Relaxed structures: CoNi4Al5

Biaxial strain was applied to CoNi4Al5 in the (0001) plane. Positive strain is tensile. The atoms and the rest of the lattice relaxed, so that the only stress is the imposed one.

CoNi4Al5 (P3m1), spin-polarized, relaxed in LDA (our DFT code):
{"group": "P3m1", "cell": {"a": 2.684, "c": 19.373}, "sites": [["Al", "1a", 0, 0, 0.162], ["Al", "1a", 0, 0, 0.7587], ["Al", "1c", "2/3", "1/3", 0.0421], ["Al", "1c", "2/3", "1/3", 0.4466], ["Al", "1c", "2/3", "1/3", 0.6386], ["Co", "1a", 0, 0, 0.949], ["Ni", "1a", 0, 0, 0.3524], ["Ni", "1a", 0, 0, 0.5437], ["Ni", "1c", "2/3", "1/3", 0.2546], ["Ni", "1c", "2/3", "1/3", 0.8524]]}

CoNi4Al5 (P3m1), -1.2% biaxial strain in the (0001) plane, spin-polarized, relaxed in PBEsol (VASP):
{"group": "P3m1", "cell": {"a": 2.679, "c": 19.755}, "sites": [["Al", "1a", 0, 0, 0.1614], ["Al", "1a", 0, 0, 0.758], ["Al", "1c", "2/3", "1/3", 0.0426], ["Al", "1c", "2/3", "1/3", 0.4471], ["Al", "1c", "2/3", "1/3", 0.639], ["Co", "1a", 0, 0, 0.9487], ["Ni", "1a", 0, 0, 0.3526], ["Ni", "1a", 0, 0, 0.544], ["Ni", "1c", "2/3", "1/3", 0.2544], ["Ni", "1c", "2/3", "1/3", 0.8523]]}

CoNi4Al5 (P3m1), -1.2% biaxial strain in the (0001) plane, spin-polarized, relaxed in LDA (our DFT code):
{"group": "P3m1", "cell": {"a": 2.652, "c": 19.513}, "sites": [["Al", "1a", 0, 0, 0.1616], ["Al", "1a", 0, 0, 0.7585], ["Al", "1c", "2/3", "1/3", 0.0422], ["Al", "1c", "2/3", "1/3", 0.4468], ["Al", "1c", "2/3", "1/3", 0.6388], ["Co", "1a", 0, 0, 0.9492], ["Ni", "1a", 0, 0, 0.3525], ["Ni", "1a", 0, 0, 0.5438], ["Ni", "1c", "2/3", "1/3", 0.2544], ["Ni", "1c", "2/3", "1/3", 0.8524]]}

CoNi4Al5 (P3m1), -2.4% biaxial strain in the (0001) plane, spin-polarized, relaxed in PBEsol (VASP):
{"group": "P3m1", "cell": {"a": 2.646, "c": 19.911}, "sites": [["Al", "1a", 0, 0, 0.1612], ["Al", "1a", 0, 0, 0.7578], ["Al", "1c", "2/3", "1/3", 0.0428], ["Al", "1c", "2/3", "1/3", 0.4472], ["Al", "1c", "2/3", "1/3", 0.6391], ["Co", "1a", 0, 0, 0.9487], ["Ni", "1a", 0, 0, 0.3527], ["Ni", "1a", 0, 0, 0.544], ["Ni", "1c", "2/3", "1/3", 0.2543], ["Ni", "1c", "2/3", "1/3", 0.8522]]}

CoNi4Al5 (P3m1), -2.4% biaxial strain in the (0001) plane, spin-polarized, relaxed in LDA (our DFT code):
{"group": "P3m1", "cell": {"a": 2.62, "c": 19.658}, "sites": [["Al", "1a", 0, 0, 0.1613], ["Al", "1a", 0, 0, 0.7583], ["Al", "1c", "2/3", "1/3", 0.0424], ["Al", "1c", "2/3", "1/3", 0.447], ["Al", "1c", "2/3", "1/3", 0.6389], ["Co", "1a", 0, 0, 0.9493], ["Ni", "1a", 0, 0, 0.3525], ["Ni", "1a", 0, 0, 0.5438], ["Ni", "1c", "2/3", "1/3", 0.2542], ["Ni", "1c", "2/3", "1/3", 0.8523]]}

CoNi4Al5 (P3m1), -3.6% biaxial strain in the (0001) plane, spin-polarized, relaxed in PBEsol (VASP):
{"group": "P3m1", "cell": {"a": 2.614, "c": 20.066}, "sites": [["Al", "1a", 0, 0, 0.1611], ["Al", "1a", 0, 0, 0.7575], ["Al", "1c", "2/3", "1/3", 0.0429], ["Al", "1c", "2/3", "1/3", 0.4474], ["Al", "1c", "2/3", "1/3", 0.6391], ["Co", "1a", 0, 0, 0.9487], ["Ni", "1a", 0, 0, 0.3528], ["Ni", "1a", 0, 0, 0.544], ["Ni", "1c", "2/3", "1/3", 0.2544], ["Ni", "1c", "2/3", "1/3", 0.8521]]}

CoNi4Al5 (P3m1), -3.6% biaxial strain in the (0001) plane, spin-polarized, relaxed in LDA (our DFT code):
{"group": "P3m1", "cell": {"a": 2.588, "c": 19.818}, "sites": [["Al", "1a", 0, 0, 0.1611], ["Al", "1a", 0, 0, 0.7581], ["Al", "1c", "2/3", "1/3", 0.0426], ["Al", "1c", "2/3", "1/3", 0.4472], ["Al", "1c", "2/3", "1/3", 0.639], ["Co", "1a", 0, 0, 0.9492], ["Ni", "1a", 0, 0, 0.3527], ["Ni", "1a", 0, 0, 0.5438], ["Ni", "1c", "2/3", "1/3", 0.2543], ["Ni", "1c", "2/3", "1/3", 0.8522]]}

CoNi4Al5 (P3m1), -3.6% biaxial strain in the (0001) plane, other dimensions held, spin-polarized, relaxed in PBEsol (VASP):
{"group": "P3m1", "cell": {"a": 2.614, "c": 19.614}, "sites": [["Al", "1a", 0, 0, 0.1602], ["Al", "1a", 0, 0, 0.7572], ["Al", "1c", "2/3", "1/3", 0.0433], ["Al", "1c", "2/3", "1/3", 0.4474], ["Al", "1c", "2/3", "1/3", 0.64], ["Co", "1a", 0, 0, 0.949], ["Ni", "1a", 0, 0, 0.3524], ["Ni", "1a", 0, 0, 0.5445], ["Ni", "1c", "2/3", "1/3", 0.2539], ["Ni", "1c", "2/3", "1/3", 0.852]]}

CoNi4Al5 (P3m1), -3.6% biaxial strain in the (0001) plane, other dimensions held, spin-polarized, relaxed in LDA (our DFT code):
{"group": "P3m1", "cell": {"a": 2.588, "c": 19.374}, "sites": [["Al", "1a", 0, 0, 0.1603], ["Al", "1a", 0, 0, 0.7577], ["Al", "1c", "2/3", "1/3", 0.0429], ["Al", "1c", "2/3", "1/3", 0.4472], ["Al", "1c", "2/3", "1/3", 0.6399], ["Co", "1a", 0, 0, 0.9495], ["Ni", "1a", 0, 0, 0.3523], ["Ni", "1a", 0, 0, 0.5444], ["Ni", "1c", "2/3", "1/3", 0.2538], ["Ni", "1c", "2/3", "1/3", 0.852]]}
